Relaxed structures from a DFT study of β-Ga2O3 (C2/m) with Cl on 1.67% of the O sites (9.5×10²⁰ cm⁻³); periodic array of neutral dopants, site beside 3 Ga (1 of them tetrahedral), at the undoped r2SCAN lattice

They can include metastable forms, forms that only their symmetry keeps from distorting, and reference structures, such as a clean host or a free molecule. Many lattices were held, and may come from another functional.

A doped cell (1 Cl, 40 Ga and 59 O atoms), relaxed in r2SCAN on the undoped crystal's lattice:
100
Lattice="4.7396 7.5993 5.6432 -4.7396 7.5993 -5.6432 -2.7772 0 11.2817" pbc="T T T"
Ga -4.025 7.596 -3.98
O -3.533 7.584 -2.21
Ga -3.925 6.079 -1.051
Ga -3.924 9.081 -1.056
O -2.051 3.035 -0.346
O -2.018 6.079 -0.345
O -2.051 9.124 -0.346
O -2.042 12.137 -0.336
O -4.108 7.591 0.344
Ga -2.264 4.541 1.053
Ga 0.48 6.079 1.133
Ga -2.264 7.618 1.053
Ga -2.179 10.626 1.072
O -0.282 1.523 1.402
O -0.357 4.503 1.353
O -0.357 7.655 1.353
O -0.282 10.636 1.402
O -0.291 13.679 1.379
Ga 0.727 3.038 1.688
Ga -5.435 7.601 1.668
Ga 0.727 9.121 1.688
Ga 0.715 12.163 1.663
O -2.59 3.036 2.22
O -2.573 6.079 2.201
O -2.59 9.123 2.22
O -2.575 12.16 2.198
Cl 1.458 6.079 3.199
O -4.956 7.603 3.437
O 1.207 12.174 3.434
O 1.169 3.026 3.47
O 1.169 9.132 3.47
Ga -2.098 3.033 3.985
Ga -2.095 6.079 3.971
Ga -2.098 9.126 3.985
Ga -2.087 12.163 3.97
O -1.082 13.679 4.245
O -1.088 1.517 4.259
O -1.079 4.559 4.251
O -1.079 7.599 4.251
O -1.088 10.642 4.259
Ga -5.315 6.079 4.587
Ga -5.318 9.116 4.607
Ga 0.816 10.677 4.587
Ga 0.76 4.418 4.756
Ga 0.76 7.741 4.756
O -3.425 3.039 5.293
O -3.42 6.079 5.277
O 2.698 7.621 5.307
O -3.425 9.12 5.293
O -3.414 12.162 5.279
O 0.638 6.079 5.947
O 0.635 2.995 6.047
O -5.483 7.602 5.984
O 0.635 9.164 6.047
O 0.631 12.167 5.987
Ga -3.597 4.552 6.671
Ga 2.552 6.079 6.696
Ga -3.597 7.607 6.671
Ga 2.561 9.132 6.715
Ga -3.594 10.637 6.686
O -1.691 1.517 7.012
O -1.684 4.556 7.005
O -1.684 7.603 7.005
O -1.691 10.642 7.012
O -1.671 13.679 7.003
Ga -0.715 3.027 7.337
Ga -0.693 6.079 7.281
Ga -0.715 9.132 7.337
Ga -0.695 12.157 7.311
O -3.976 6.079 7.804
O 2.165 7.598 7.841
O -3.899 12.152 7.837
O -3.952 3.047 7.852
O -3.952 9.112 7.852
O -0.171 6.079 9.028
O -0.202 3.028 9.088
O -0.202 9.131 9.088
O -0.216 12.155 9.08
Ga -3.487 3.058 9.632
Ga -3.521 6.079 9.559
Ga 2.652 7.596 9.614
Ga -3.487 9.101 9.632
Ga -3.468 12.142 9.628
O -2.482 1.54 9.922
O -2.478 4.588 9.916
O -2.478 7.571 9.916
O -2.482 10.619 9.922
O -2.492 13.679 9.919
Ga -0.535 4.559 10.189
Ga -0.535 7.6 10.189
Ga -0.578 10.642 10.25
O 1.325 7.597 10.923
O -0.713 6.079 11.527
O -0.739 3.058 11.645
O -0.739 9.101 11.645
O -0.743 12.156 11.627
Ga 1.175 6.079 12.322
Ga 1.146 9.121 12.33
O 0.841 7.606 13.48
Ga 1.271 7.616 15.271
